Triclinic RbPCl3F from first principles

RbPCl3F was built from RbAsF4 (P1) by replacing 75% of the F by Cl in an ordered pattern, then replacing As by P.

Method
The geometry is from PBEsol (our DFT code, 420 eV cutoff). Values from the hybrid HSE06 (our DFT code) and r2SCAN (our DFT code) follow a separate relaxation.

Computing times, on virtual CPUs of a shared AMD EPYC server
Method | k-points | One run
PBEsol (our DFT code) | 6×5×3 | 41 s on 1 CPU
r2SCAN (our DFT code) | 6×5×3 | 30 s on 1 CPU
SCAN0 (VASP) | 3×3×2 | not given
HSE06 (our DFT code) | 4×3×2 | 44 s on 1 CPU
One run is the wall time to compute the 6-atom cell from scratch, at fixed geometry with those k-points, plus any analysis of its bands, orbitals and charges, which differs between methods. Semilocal runs correct the energies, forces and stresses of HSE06 (our DFT code) for a coarse k-mesh, and a single run's time leaves them out.

The formation energy's elemental references include orthorhombic P. The HSE06 k-mesh is coarse, which can put its gap about 0.05 eV off.

Properties
Property | Method and value
Band gap (eV) | PBEsol gives 3.50, HSE06 gives 4.98, r2SCAN gives 3.91
Formation energy (eV/atom) | PBEsol gives −1.495, HSE06 gives −1.520, r2SCAN gives −1.615
Volume per atom (Å³) | PBEsol gives 29.65, HSE06 gives 32.05, r2SCAN gives 28.87
Mean static permittivity | r2SCAN gives 20.1
Bulk modulus (GPa) | HSE06 gives 5, r2SCAN gives 9
Long-wavelength refractive index | PBEsol gives 1.63, r2SCAN gives 1.62

In PBEsol the gap is indirect; the valence edge is mainly Cl p; the conduction edge is mainly P p and Cl p. SOGGA11 in the program VASP has no result, as it relaxes the parent to another structure. Local-orbital optB88-vdW in the program CP2K has no result, as its relaxation didn't settle in 14 steps.

Stability
At 0 K, PBEsol finds almost no stiffness against one strain, though r2SCAN finds no imaginary vibration at the zone centre.

Structure
The crystal is triclinic, P1 (No. 1), with a = 5.222 Å, b = 5.262 Å, c = 7.665 Å, α = 106.0°, β = 91.8°, γ = 116.7°. Its sites are Cl (0.367, 0.709, 0.151), (0.585, 0.210, 0.799), (0.899, 0.290, 0.447); F (0.577, 0.739, 0.507); P (0.491, 0.980, 0.474); Rb (0.971, 0.958, 0.975).